Relaxed structures: Ba2TiPbO6

Hydrostatic pressure was applied to Ba2TiPbO6. The atoms and the lattice relaxed at each pressure.

Ba2TiPbO6 (P4/mmm), at 4 GPa, relaxed in PBEsol (VASP):
{"group": "P4/mmm", "cell": {"a": 4.113, "c": 8.175}, "sites": [["Ba", "2h", 0.5, 0.5, 0.2373], ["O", "2e", 0, 0.5, 0.5], ["O", "2f", 0, 0.5, 0], ["O", "2g", 0, 0, 0.2326], ["Pb", "1b", 0, 0, 0.5], ["Ti", "1a", 0, 0, 0]]}

Ba2TiPbO6 (P4/mmm), at 8 GPa, relaxed in PBEsol (VASP):
{"group": "P4/mmm", "cell": {"a": 4.081, "c": 8.111}, "sites": [["Ba", "2h", 0.5, 0.5, 0.238], ["O", "2e", 0, 0.5, 0.5], ["O", "2f", 0, 0.5, 0], ["O", "2g", 0, 0, 0.2331], ["Pb", "1b", 0, 0, 0.5], ["Ti", "1a", 0, 0, 0]]}

Ba2TiPbO6 (P4/mmm), at 16 GPa, relaxed in PBEsol (VASP):
{"group": "P4/mmm", "cell": {"a": 4.026, "c": 8.005}, "sites": [["Ba", "2h", 0.5, 0.5, 0.2389], ["O", "2e", 0, 0.5, 0.5], ["O", "2f", 0, 0.5, 0], ["O", "2g", 0, 0, 0.2339], ["Pb", "1b", 0, 0, 0.5], ["Ti", "1a", 0, 0, 0]]}
